Relaxed structures: InGaTe

The outermost plane of In on both faces of a (11-20) film of InGaTe was replaced by Sc, Cr or Y. The film has 12 atoms in its cell. They relaxed, at the in-plane lattice that an earlier step gave it.

A (11-20) film of InGaTe, about 8 Å thick, relaxed in PBEsol (GPAW):
12
Lattice="5.3307 0 0 0 7.1535 0 0 0 19.2432" pbc="T T F"
Te 2.045 5.922 6.441
In 5.022 3.813 6.556
Ga 3.748 0.993 6.662
Te 1.954 2.404 8.468
In 0.169 7 8.556
Ga 3.461 4.906 8.685
Ga 3.461 1.329 10.558
In 0.169 3.423 10.687
Te 1.954 5.981 10.775
Ga 3.748 4.569 12.582
In 5.022 0.236 12.687
Te 2.045 2.345 12.802

A (11-20) film of InGaTe, about 8 Å thick, relaxed in r2SCAN (VASP):
12
Lattice="5.3307 0 0 0 7.1535 0 0 0 19.2432" pbc="T T F"
In 4.978 3.815 6.375
Te 2.077 5.931 6.363
Ga 3.705 1.009 6.615
Te 1.993 2.382 8.536
In 0.157 7.012 8.488
Ga 3.489 4.888 8.62
Ga 3.489 1.311 10.623
Te 1.993 5.959 10.707
In 0.157 3.436 10.755
Ga 3.705 4.586 12.628
In 4.978 0.238 12.868
Te 2.077 2.354 12.88

A (11-20) film of InGaTe, about 8 Å thick, with Sc for the outermost In, relaxed in PBEsol (GPAW):
12
Lattice="5.3307 0 0 0 7.1535 0 0 0 19.3746" pbc="T T F"
Te 2.749 4.673 5.687
Sc 0.082 4.189 6.613
Ga 3.547 2.285 7.474
In 4.436 6.823 7.484
Te 1.15 2.554 8.704
Ga 4.435 4.514 9.312
Ga 4.435 0.937 10.062
Te 1.15 6.131 10.671
In 4.436 3.246 11.89
Ga 3.547 5.862 11.901
Sc 0.082 0.612 12.762
Te 2.749 1.096 13.688

A (11-20) film of InGaTe, about 8 Å thick, with Y for the outermost In, relaxed in PBEsol (GPAW):
12
Lattice="5.3307 0 0 0 7.1535 0 0 0 19.3746" pbc="T T F"
Te 2.437 5.95 6.02
Ga 3.74 1.021 6.675
Y 4.066 3.787 7.314
Te 1.42 2.606 8.22
In 0.552 6.585 8.188
Ga 4.182 1.511 9.386
Ga 4.182 5.088 9.989
In 0.552 3.008 11.187
Te 1.42 6.183 11.154
Y 4.066 0.21 12.06
Ga 3.74 4.598 12.7
Te 2.437 2.373 13.354

A (11-20) film of InGaTe, about 8 Å thick, with Y for the outermost In, relaxed in r2SCAN (VASP):
12
Lattice="5.3307 0 0 0 7.1535 0 0 0 19.3746" pbc="T T F"
Te 2.425 5.976 5.911
Ga 3.711 1.041 6.6
Y 4.05 3.805 7.301
Te 1.412 2.602 8.176
In 0.563 6.565 8.16
Ga 4.238 1.472 9.325
Ga 4.238 5.049 10.05
In 0.563 2.988 11.214
Te 1.412 6.179 11.198
Y 4.05 0.228 12.074
Ga 3.711 4.618 12.774
Te 2.425 2.399 13.464
